Crystal record: Na2La2Zr3O10 (I4/mmm)

This crystal was derived from Na2La2Ti3O10 (I4/mmm) by replacing Ti by Zr.

The geometry is from r2SCAN (our DFT code, 500 eV cutoff) under symmetry constraints. Single-point runs followed with the hybrid B3LYP (our DFT code). Values from PBEsol (our DFT code) follow a separate relaxation.

Computing times, on virtual CPUs of a shared Intel Xeon (Granite Rapids) server
Method | k-points | One run
r2SCAN (our DFT code) | 5×5×5 | 1.7 min on 1 CPU
r2SCAN (VASP) | 5×5×5 | not given
PBEsol (our DFT code) | 5×5×5 | 62 s on 1 CPU
r2SCAN+D3(BJ) (our DFT code) | 5×5×5 | 59 s on 1 CPU
B3LYP (our DFT code) | 3×3×3 | 3.7 min on 2 CPUs
One run is the wall time to compute the 17-atom cell from scratch, at fixed geometry with those k-points, plus any analysis of its bands, orbitals and charges, which differs between methods.

A machine-learned potential finds that this structure, once disturbed, distorts and gains at least 55 meV per atom.

The crystal is tetragonal (I4/mmm). Its primitive cell in POSCAR format:
Na2La2Zr3O10
1.0
0 -4.0493 0
-4.0493 0 0
2.0246 -2.0246 -15.1543
O Na Zr La
10 2 3 2
Direct
0.3723 0.1277 0.2553
0.8723 0.6277 0.2553
0.6277 0.8723 0.7447
0.1277 0.3723 0.7447
0.7916 0.2084 0.4167
0.2084 0.7916 0.5833
0.5 0 0
0.0681 0.9319 0.8639
0.9319 0.0681 0.1361
0 0.5 0
0.7184 0.2816 0.5633
0.2816 0.7184 0.4367
0.855 0.145 0.2899
0.145 0.855 0.7101
0 0 0
0.5751 0.4249 0.8497
0.4249 0.5751 0.1503

Property | r2SCAN | B3LYP | PBEsol
Band gap (eV) | 3.85 | 5.34 | 3.24
Formation energy (eV/atom) | −3.317 | n/a | −3.102
Volume per atom (Å³) | 14.62 | n/a | 14.41
Harmonic-mean electron mass (m_e) | 1.186 | n/a | 1.017

In r2SCAN the gap is nearly direct; the valence edge is mainly O p; the conduction edge is mainly La f and Zr d.

At 0 K, PBEsol finds it unstable, with imaginary vibration at the zone centre (down to 149i cm⁻¹).